Relaxed structures from a DFT study of interstitial P in MoSe2 (P63/mmc)

They can include metastable forms and reference structures, such as a clean host or a free molecule. Learned potentials proposed many of the starting structures, and made any amorphous part.

A periodic cell (Mo18PSe36, charge -1), relaxed in HSE06:
55
Lattice="9.916 0 0 4.958 8.5875 0 0 0 13.0926" pbc="T T T"
Se 1.66 0.942 1.495
Se 4.955 0.932 1.495
Se 8.255 0.94 1.495
Se 3.319 3.818 1.503
Se 6.598 3.815 1.502
Se 9.916 3.815 1.495
Se 4.957 6.658 1.502
Se 8.273 6.675 1.492
Se 11.553 6.674 1.495
Mo 3.318 1.899 3.117
Mo 6.588 1.896 3.117
Mo 9.911 1.894 3.123
Mo 4.957 4.76 3.145
Mo 8.252 4.776 3.115
Mo 11.573 4.772 3.117
Mo 6.618 7.603 3.115
Mo 9.908 7.619 3.146
Mo 13.207 7.603 3.117
Se 1.704 0.914 4.706
Se 8.214 0.915 4.708
Se 9.915 3.869 4.708
Se 4.957 0.948 4.778
Se 3.304 3.807 4.775
Se 6.616 3.802 4.774
Se 4.957 6.676 4.774
Se 8.257 6.665 4.777
Se 11.569 6.667 4.778
Se 9.933 1.92 6.785
Se 4.96 4.778 8.336
Se 3.256 1.889 8.359
Se 6.654 1.887 8.358
Se 8.301 4.748 8.358
Se 11.526 4.745 8.359
Se 9.905 7.63 8.352
Se 6.606 7.685 8.359
Se 13.223 7.687 8.358
P 9.92 1.913 8.837
Mo 4.958 0.981 9.975
Mo 3.301 3.819 9.965
Mo 6.626 3.813 9.968
Mo 4.959 6.705 9.97
Mo 8.235 6.668 9.983
Mo 11.591 6.674 9.976
Mo 1.717 0.922 10.103
Mo 8.209 0.927 10.097
Mo 9.916 3.896 10.101
Se 3.36 1.947 11.649
Se 6.557 1.937 11.648
Se 4.96 4.776 11.576
Se 11.627 4.802 11.647
Se 9.912 7.633 11.579
Se 13.217 7.579 11.649
Se 9.915 1.912 11.698
Se 8.205 4.799 11.652
Se 6.606 7.575 11.654

A periodic cell (Mo18PSe36, charge -3), relaxed in HSE06:
55
Lattice="9.916 0 0 4.958 8.5875 0 0 0 13.0926" pbc="T T T"
Se 1.653 0.96 1.734
Se 8.275 0.955 1.724
Se 9.917 3.804 1.736
Se 4.958 6.707 1.708
Se 8.254 6.686 1.735
Se 11.571 6.685 1.736
Se 4.961 0.988 1.754
Se 3.331 3.816 1.761
Se 6.597 3.813 1.76
Mo 3.306 1.915 3.433
Mo 6.601 1.924 3.437
Mo 9.917 1.901 3.39
Mo 4.968 4.754 3.444
Mo 8.26 4.763 3.365
Mo 11.564 4.76 3.361
Mo 6.599 7.641 3.382
Mo 9.905 7.648 3.357
Mo 13.22 7.634 3.377
Se 4.957 0.949 5.037
Se 1.646 0.95 5.031
Se 8.271 0.952 5.02
Se 3.29 3.828 5.035
Se 6.636 3.828 5.04
Se 9.918 3.831 5.004
Se 4.958 6.692 5.02
Se 8.275 6.679 4.991
Se 11.547 6.675 4.988
Se 8.239 4.759 8.047
Se 9.917 7.638 8.049
Se 3.326 1.912 8.097
Se 6.599 1.908 8.095
Se 9.915 1.896 8.066
Se 4.955 4.756 8.083
Se 11.583 4.759 8.052
Se 6.602 7.635 8.066
Se 13.227 7.637 8.054
Mo 9.907 3.833 9.645
Mo 4.968 0.939 9.728
Mo 8.273 0.946 9.704
Mo 1.654 0.953 9.709
Mo 3.308 3.828 9.725
Mo 6.614 3.824 9.722
Mo 4.955 6.687 9.696
Mo 8.273 6.664 9.65
Mo 11.568 6.673 9.653
Se 3.303 1.901 11.35
Se 8.276 4.776 11.327
Se 11.544 4.773 11.326
Se 9.913 7.6 11.333
Se 6.619 1.901 11.351
Se 9.915 1.887 11.37
Se 4.956 4.782 11.35
Se 6.598 7.633 11.362
Se 13.223 7.629 11.356
P 4.955 8.584 13.091

A periodic cell (Mo18PSe36, charge -2, net moment 1 μB), relaxed in HSE06:
55
Lattice="9.916 0 0 4.958 8.5875 0 0 0 13.0926" pbc="T T T"
P 4.956 8.585 -0.001
Se 4.956 0.979 1.749
Se 8.278 0.957 1.72
Se 3.322 3.809 1.75
Se 6.593 3.807 1.746
Se 9.915 3.807 1.731
Se 4.959 6.713 1.71
Se 8.256 6.683 1.728
Se 11.564 6.68 1.73
Se 1.674 0.976 1.75
Mo 3.316 1.92 3.435
Mo 6.6 1.918 3.42
Mo 9.924 1.904 3.386
Mo 4.96 4.759 3.413
Mo 8.253 4.763 3.356
Mo 11.563 4.758 3.36
Mo 6.613 7.649 3.376
Mo 9.902 7.638 3.358
Mo 13.215 7.638 3.365
Se 4.964 0.94 5.033
Se 1.652 0.954 5.032
Se 8.271 0.952 5.012
Se 3.295 3.838 5.031
Se 6.617 3.824 5.024
Se 9.912 3.831 4.999
Se 4.958 6.693 5.002
Se 8.269 6.673 4.991
Se 11.551 6.673 4.986
Se 3.322 1.915 8.1
Se 6.604 1.914 8.095
Se 9.915 1.895 8.084
Se 11.578 4.75 8.055
Se 4.961 4.757 8.087
Se 8.257 4.764 8.062
Se 6.603 7.635 8.074
Se 9.909 7.648 8.053
Se 13.221 7.633 8.054
Mo 1.659 0.95 9.721
Mo 4.971 0.949 9.727
Mo 8.261 0.939 9.711
Mo 3.31 3.829 9.726
Mo 6.62 3.824 9.73
Mo 9.914 3.829 9.674
Mo 4.949 6.684 9.7
Mo 8.274 6.67 9.667
Mo 11.558 6.668 9.651
Se 8.28 4.781 11.34
Se 11.552 4.779 11.337
Se 9.918 7.608 11.337
Se 13.2 7.612 11.337
Se 3.309 1.907 11.356
Se 6.618 1.904 11.358
Se 9.914 1.878 11.373
Se 4.958 4.781 11.355
Se 6.596 7.631 11.365

A periodic cell (Mo18PSe36, charge +1), relaxed in DD-RSH-CAM:
55
Lattice="9.916 0 0 4.958 8.5875 0 0 0 13.0926" pbc="T T T"
Se 1.655 0.946 1.545
Se 8.258 0.943 1.546
Se 3.331 3.797 1.535
Se 6.587 3.794 1.535
Se 9.915 3.824 1.519
Se 8.256 6.701 1.531
Se 11.576 6.697 1.531
Se 4.955 0.941 1.569
Se 4.959 6.664 1.566
Mo 8.22 4.791 3.131
Mo 11.602 4.788 3.131
Mo 3.292 1.898 3.191
Mo 6.61 1.895 3.191
Mo 9.91 1.897 3.161
Mo 4.956 4.747 3.189
Mo 6.608 7.629 3.186
Mo 9.912 7.61 3.188
Mo 13.217 7.623 3.186
Se 9.914 3.899 4.655
Se 4.957 0.94 4.824
Se 8.27 0.946 4.817
Se 1.642 0.951 4.82
Se 3.299 3.814 4.819
Se 6.621 3.81 4.819
Se 4.96 6.666 4.823
Se 8.252 6.67 4.817
Se 11.578 6.666 4.818
Se 9.913 2.773 7.126
Se 3.285 1.87 8.313
Se 6.618 1.861 8.317
Se 4.959 4.772 8.297
Se 8.168 4.844 8.257
Se 11.66 4.849 8.271
Se 6.617 7.616 8.296
Se 9.914 7.635 8.313
Se 13.218 7.63 8.306
P 9.922 1.533 8.801
Mo 9.921 3.793 9.775
Mo 3.308 3.798 9.917
Mo 6.62 3.791 9.915
Mo 8.241 6.666 9.943
Mo 11.589 6.674 9.948
Mo 4.95 0.966 9.953
Mo 4.963 6.69 9.954
Mo 1.778 0.83 10.051
Mo 8.149 0.848 10.056
Se 4.964 4.748 11.548
Se 8.303 4.713 11.507
Se 11.525 4.714 11.509
Se 3.346 1.936 11.629
Se 6.556 1.929 11.628
Se 9.922 1.892 11.561
Se 9.91 7.613 11.57
Se 6.628 7.529 11.655
Se 13.207 7.543 11.65

A periodic cell (Mo18PSe36, net moment 1 μB), relaxed in DD-RSH-CAM:
55
Lattice="9.916 0 0 4.958 8.5875 0 0 0 13.0926" pbc="T T T"
Se 1.665 0.942 1.51
Se 4.957 0.933 1.513
Se 8.256 0.94 1.505
Se 3.318 3.817 1.516
Se 6.596 3.813 1.513
Se 9.918 3.818 1.513
Se 4.952 6.658 1.513
Se 8.276 6.676 1.501
Se 11.557 6.671 1.517
Mo 3.321 1.91 3.138
Mo 6.594 1.896 3.134
Mo 9.905 1.89 3.133
Mo 8.241 4.78 3.129
Mo 11.582 4.766 3.143
Mo 6.616 7.592 3.128
Mo 13.21 7.609 3.137
Mo 4.953 4.759 3.164
Mo 9.91 7.619 3.165
Se 1.699 0.901 4.705
Se 8.227 0.925 4.737
Se 9.897 3.866 4.717
Se 4.964 0.952 4.794
Se 3.31 3.809 4.801
Se 6.613 3.807 4.79
Se 4.959 6.673 4.79
Se 8.256 6.665 4.793
Se 11.577 6.67 4.796
Se 10.161 2.02 6.765
Se 3.273 1.889 8.346
Se 6.633 1.888 8.337
Se 4.945 4.77 8.329
Se 8.277 4.755 8.339
Se 11.531 4.759 8.345
Se 9.898 7.627 8.338
Se 6.6 7.662 8.338
Se 13.212 7.669 8.336
P 9.89 1.908 8.832
Mo 4.953 0.973 9.967
Mo 3.288 3.812 9.961
Mo 6.617 3.808 9.959
Mo 4.95 6.702 9.959
Mo 8.231 6.666 9.968
Mo 11.58 6.674 9.966
Mo 1.717 0.921 10.066
Mo 8.19 0.916 10.064
Mo 9.914 3.903 10.069
Se 3.343 1.932 11.641
Se 6.555 1.93 11.637
Se 4.952 4.772 11.569
Se 8.204 4.794 11.637
Se 11.608 4.797 11.641
Se 6.599 7.58 11.637
Se 9.903 7.628 11.575
Se 13.209 7.581 11.637
Se 9.906 1.909 11.664

A periodic cell (Mo18PSe36, charge -1), relaxed in DD-RSH-CAM:
55
Lattice="9.916 0 0 4.958 8.5875 0 0 0 13.0926" pbc="T T T"
Se 1.661 0.942 1.494
Se 4.955 0.932 1.494
Se 8.255 0.94 1.495
Se 3.319 3.818 1.503
Se 6.598 3.815 1.502
Se 9.916 3.815 1.494
Se 4.957 6.659 1.502
Se 8.273 6.675 1.492
Se 11.553 6.674 1.495
Mo 3.319 1.899 3.118
Mo 6.588 1.896 3.118
Mo 9.911 1.893 3.123
Mo 4.957 4.76 3.145
Mo 8.252 4.776 3.116
Mo 11.573 4.772 3.118
Mo 6.618 7.603 3.116
Mo 9.908 7.619 3.147
Mo 13.207 7.602 3.118
Se 1.704 0.914 4.707
Se 8.215 0.915 4.709
Se 9.915 3.869 4.709
Se 4.957 0.948 4.78
Se 3.304 3.808 4.777
Se 6.616 3.803 4.776
Se 4.957 6.676 4.775
Se 8.257 6.665 4.779
Se 11.569 6.668 4.78
Se 9.934 1.92 6.782
Se 4.96 4.778 8.334
Se 3.255 1.889 8.357
Se 6.654 1.886 8.357
Se 8.301 4.748 8.356
Se 11.525 4.745 8.357
Se 9.905 7.63 8.351
Se 6.606 7.685 8.356
Se 13.222 7.687 8.356
P 9.92 1.913 8.84
Mo 4.958 0.981 9.974
Mo 3.302 3.819 9.964
Mo 6.626 3.813 9.967
Mo 4.959 6.705 9.969
Mo 8.235 6.668 9.983
Mo 11.591 6.674 9.975
Mo 1.718 0.922 10.103
Mo 8.209 0.926 10.097
Mo 9.916 3.897 10.101
Se 3.36 1.947 11.649
Se 6.557 1.937 11.648
Se 4.96 4.776 11.576
Se 11.628 4.802 11.647
Se 9.911 7.632 11.579
Se 13.217 7.578 11.649
Se 9.915 1.912 11.698
Se 8.204 4.798 11.652
Se 6.606 7.575 11.655

A periodic cell (Mo18PSe36, charge -3), relaxed in DD-RSH-CAM:
55
Lattice="9.916 0 0 4.958 8.5875 0 0 0 13.0926" pbc="T T T"
Se 1.653 0.96 1.735
Se 8.276 0.954 1.725
Se 9.917 3.804 1.736
Se 4.958 6.707 1.71
Se 8.254 6.686 1.735
Se 11.571 6.686 1.736
Se 4.961 0.988 1.752
Se 3.332 3.817 1.76
Se 6.597 3.813 1.758
Mo 3.306 1.915 3.431
Mo 6.601 1.924 3.436
Mo 9.917 1.901 3.392
Mo 4.968 4.753 3.444
Mo 8.259 4.763 3.365
Mo 11.564 4.76 3.361
Mo 6.6 7.64 3.384
Mo 9.905 7.648 3.357
Mo 13.22 7.634 3.379
Se 4.957 0.95 5.037
Se 1.647 0.95 5.032
Se 8.271 0.953 5.022
Se 3.291 3.828 5.035
Se 6.635 3.827 5.042
Se 9.919 3.832 5.005
Se 4.958 6.691 5.022
Se 8.276 6.679 4.993
Se 11.546 6.675 4.99
Se 8.239 4.76 8.045
Se 9.917 7.637 8.049
Se 3.327 1.912 8.096
Se 6.598 1.908 8.093
Se 9.915 1.897 8.065
Se 4.955 4.755 8.081
Se 11.582 4.76 8.051
Se 6.602 7.634 8.064
Se 13.227 7.637 8.053
Mo 9.906 3.834 9.645
Mo 4.969 0.938 9.729
Mo 8.273 0.947 9.702
Mo 1.654 0.953 9.706
Mo 3.309 3.827 9.725
Mo 6.615 3.825 9.721
Mo 4.956 6.686 9.694
Mo 8.272 6.664 9.651
Mo 11.569 6.673 9.654
Se 3.302 1.901 11.35
Se 4.956 4.782 11.35
Se 8.276 4.776 11.329
Se 11.543 4.773 11.327
Se 9.913 7.599 11.334
Se 6.619 1.901 11.351
Se 9.915 1.887 11.368
Se 6.598 7.633 11.361
Se 13.223 7.629 11.355
P 4.955 8.584 13.091

A periodic cell (Mo18PSe36, charge -2, net moment 1 μB), relaxed in DD-RSH-CAM:
55
Lattice="9.916 0 0 4.958 8.5875 0 0 0 13.0926" pbc="T T T"
P 4.956 8.585 -0.001
Se 1.674 0.976 1.75
Se 4.957 0.98 1.748
Se 8.278 0.957 1.72
Se 3.323 3.809 1.748
Se 6.594 3.806 1.744
Se 9.915 3.806 1.731
Se 4.959 6.714 1.709
Se 8.256 6.683 1.727
Se 11.564 6.681 1.729
Mo 3.315 1.919 3.434
Mo 6.6 1.918 3.42
Mo 9.924 1.904 3.388
Mo 4.96 4.758 3.412
Mo 8.253 4.763 3.356
Mo 11.563 4.758 3.359
Mo 6.614 7.648 3.376
Mo 9.902 7.638 3.358
Mo 13.214 7.638 3.365
Se 4.964 0.94 5.033
Se 1.653 0.954 5.032
Se 8.27 0.953 5.013
Se 3.296 3.837 5.031
Se 6.617 3.824 5.025
Se 9.913 3.831 5
Se 4.959 6.693 5.002
Se 8.27 6.673 4.991
Se 11.551 6.673 4.987
Se 3.322 1.915 8.099
Se 6.604 1.914 8.095
Se 9.915 1.895 8.084
Se 4.961 4.756 8.086
Se 8.257 4.764 8.062
Se 11.578 4.75 8.055
Se 6.603 7.635 8.073
Se 9.91 7.647 8.053
Se 13.221 7.633 8.053
Mo 1.659 0.949 9.721
Mo 4.971 0.949 9.728
Mo 8.26 0.939 9.71
Mo 3.31 3.83 9.727
Mo 6.62 3.824 9.73
Mo 9.914 3.829 9.675
Mo 4.95 6.683 9.698
Mo 8.274 6.67 9.666
Mo 11.558 6.668 9.652
Se 8.28 4.781 11.342
Se 11.551 4.779 11.338
Se 9.917 7.608 11.338
Se 13.201 7.612 11.338
Se 3.309 1.907 11.357
Se 6.617 1.904 11.359
Se 9.914 1.877 11.374
Se 4.958 4.781 11.355
Se 6.596 7.63 11.366
